Relaxed structures: Fe2Si

Shear strain was applied to Fe2Si between [0001] and [11-20]. The strain is the decrease of the right angle between them, in hundredths of a radian. Only the atoms relaxed in the strained cells.

Fe2Si (P-3m1), spin-polarized, relaxed in HSE12s (doubtful):
{"group": "P-3m1", "cell": {"a": 4.11, "c": 5.21}, "sites": [["Fe", "1a", 0, 0, 0], ["Fe", "1b", 0, 0, 0.5], ["Fe", "2d", "1/3", "2/3", 0.1859], ["Si", "2d", "1/3", "2/3", 0.6964]]}

Fe2Si (P-3m1), +0.75% shear strain between [0001] and [11-20], spin-polarized, relaxed in PBEsol:
{"group": "P-1", "cell": {"a": 3.883, "b": 3.883, "c": 4.776, "alpha": 90.21, "beta": 90.21, "gamma": 120.0}, "sites": [["Fe", "1a", 0, 0, 0], ["Fe", "1b", 0, 0, 0.5], ["Fe", "2i", 0.3335, 0.6668, 0.1773], ["Si", "2i", 0.3331, 0.6664, 0.6797]]}

Fe2Si (P-3m1), +0.75% shear strain between [0001] and [11-20], spin-polarized, relaxed in HSE06 (doubtful):
{"group": "P-1", "cell": {"a": 4.026, "b": 4.026, "c": 5.038, "alpha": 90.21, "beta": 90.21, "gamma": 120.0}, "sites": [["Fe", "1a", 0, 0, 0], ["Fe", "1b", 0, 0, 0.5], ["Fe", "2i", 0.3432, 0.6742, 0.1964], ["Si", "2i", 0.3305, 0.6634, 0.7031]]}

Fe2Si (P-3m1), +1.5% shear strain between [0001] and [11-20], spin-polarized, relaxed in PBEsol:
{"group": "P-1", "cell": {"a": 3.883, "b": 3.883, "c": 4.776, "alpha": 90.43, "beta": 90.43, "gamma": 120.0}, "sites": [["Fe", "1a", 0, 0, 0], ["Fe", "1b", 0, 0, 0.5], ["Fe", "2i", 0.3336, 0.6669, 0.1772], ["Si", "2i", 0.3328, 0.6661, 0.6797]]}

Fe2Si (P-3m1), +1.5% shear strain between [0001] and [11-20], spin-polarized, relaxed in r2SCAN (doubtful):
{"group": "P-1", "cell": {"a": 3.904, "b": 3.904, "c": 4.821, "alpha": 90.43, "beta": 90.43, "gamma": 120.0}, "sites": [["Fe", "1a", 0, 0, 0], ["Fe", "1b", 0, 0, 0.5], ["Fe", "2i", 0.3337, 0.667, 0.1793], ["Si", "2i", 0.3325, 0.6658, 0.6816]]}

Fe2Si (P-3m1), +2.25% shear strain between [0001] and [11-20], spin-polarized, relaxed in PBEsol:
{"group": "P-1", "cell": {"a": 3.883, "b": 3.883, "c": 4.776, "alpha": 90.64, "beta": 90.64, "gamma": 120.0}, "sites": [["Fe", "1a", 0, 0, 0], ["Fe", "1b", 0, 0, 0.5], ["Fe", "2i", 0.3337, 0.6671, 0.1772], ["Si", "2i", 0.3325, 0.6659, 0.6797]]}

Fe2Si (P-3m1), +2.25% shear strain between [0001] and [11-20], spin-polarized, relaxed in HSE06 (doubtful):
{"group": "P-1", "cell": {"a": 4.026, "b": 4.026, "c": 5.039, "alpha": 90.64, "beta": 90.64, "gamma": 120.0}, "sites": [["Fe", "1a", 0, 0, 0], ["Fe", "1b", 0, 0, 0.5], ["Fe", "2i", 0.3511, 0.6839, 0.1983], ["Si", "2i", 0.3228, 0.6557, 0.7053]]}

Fe2Si (P-3m1), +2.25% shear strain between [0001] and [11-20], spin-polarized, relaxed in HSE12s (doubtful):
{"group": "P-1", "cell": {"a": 4.114, "b": 4.114, "c": 5.248, "alpha": 90.64, "beta": 90.64, "gamma": 120.0}, "sites": [["Fe", "1a", 0, 0, 0], ["Fe", "1b", 0, 0, 0.5], ["Fe", "2i", 0.3496, 0.6797, 0.199], ["Si", "2i", 0.3198, 0.652, 0.7184]]}
